Relaxed structures: PbSiGe2

A uniaxial stress strained PbSiGe2 along [110]. Positive strain is tensile. Indices refer to the conventional cell of the ordered crystal (P-4m2). On the cubic axes of the simpler crystal in which Si and Pb aren't told apart, [110] is of the type <100>. The atoms and the rest of the lattice relaxed, so that the only stress is the imposed one.

PbSiGe2 (P-4m2), -0.5% uniaxial strain along [110], relaxed in PBEsol:
{"group": "C222", "cell": {"a": 5.836, "b": 5.874, "c": 6.024}, "sites": [["Ge", "4k", 0.25, 0.25, 0.7828], ["Pb", "2c", 0, 0.5, 0.5], ["Si", "2a", 0, 0, 0]]}

PbSiGe2 (P-4m2), +0.5% uniaxial strain along [110], relaxed in PBEsol:
{"group": "C222", "cell": {"a": 5.854, "b": 5.894, "c": 6.006}, "sites": [["Ge", "4k", 0.25, 0.25, 0.2172], ["Pb", "2c", 0, 0.5, 0.5], ["Si", "2a", 0, 0, 0]]}

PbSiGe2 (P-4m2), +1% uniaxial strain along [110], relaxed in PBEsol:
{"group": "C222", "cell": {"a": 5.844, "b": 5.924, "c": 5.997}, "sites": [["Ge", "4k", 0.25, 0.25, 0.2173], ["Pb", "2c", 0, 0.5, 0.5], ["Si", "2a", 0, 0, 0]]}

PbSiGe2 (P-4m2), +1% uniaxial strain along [110], other dimensions held, relaxed in PBEsol:
{"group": "C222", "cell": {"a": 5.865, "b": 5.924, "c": 6.013}, "sites": [["Ge", "4k", 0.25, 0.25, 0.2174], ["Pb", "2c", 0, 0.5, 0.5], ["Si", "2a", 0, 0, 0]]}
